Relaxed structures: Zn2PI

In Zn2PI, every Zn atom was replaced by Mg or Cd. Each began in the structure of Zn2PI, and the atoms and the lattice relaxed within its symmetry.

Zn2PI (P3m1), relaxed in PBEsol (VASP):
{"group": "P3m1", "cell": {"a": 4.028, "c": 7.152}, "sites": [["I", "1c", "2/3", "1/3", 0.3717], ["P", "1a", 0, 0, 0.8937], ["Zn", "1a", 0, 0, 0.5792], ["Zn", "1c", "2/3", "1/3", 0.9094]]}

Zn2PI (P3m1), relaxed in PBE (ABINIT):
{"group": "P3m1", "cell": {"a": 4.094, "c": 7.686}, "sites": [["I", "1c", "2/3", "1/3", 0.3889], ["P", "1a", 0, 0, 0.8826], ["Zn", "1a", 0, 0, 0.5864], ["Zn", "1c", "2/3", "1/3", 0.8961]]}

Zn2PI (P3m1), relaxed in rSCAN (GPAW):
{"group": "P3m1", "cell": {"a": 4.051, "c": 7.366}, "sites": [["I", "1c", "2/3", "1/3", 0.3788], ["P", "1a", 0, 0, 0.8877], ["Zn", "1a", 0, 0, 0.5822], ["Zn", "1c", "2/3", "1/3", 0.9053]]}

Mg2PI (P3m1), relaxed in PBEsol (VASP):
{"group": "P3m1", "cell": {"a": 4.308, "c": 7.388}, "sites": [["I", "1c", "2/3", "1/3", 0.3676], ["Mg", "1a", 0, 0, 0.5737], ["Mg", "1c", "2/3", "1/3", 0.9161], ["P", "1a", 0, 0, 0.8966]]}

Mg2PI (P3m1), relaxed in rSCAN (GPAW):
{"group": "P3m1", "cell": {"a": 4.317, "c": 7.576}, "sites": [["I", "1c", "2/3", "1/3", 0.3746], ["Mg", "1a", 0, 0, 0.5754], ["Mg", "1c", "2/3", "1/3", 0.9147], ["P", "1a", 0, 0, 0.8893]]}
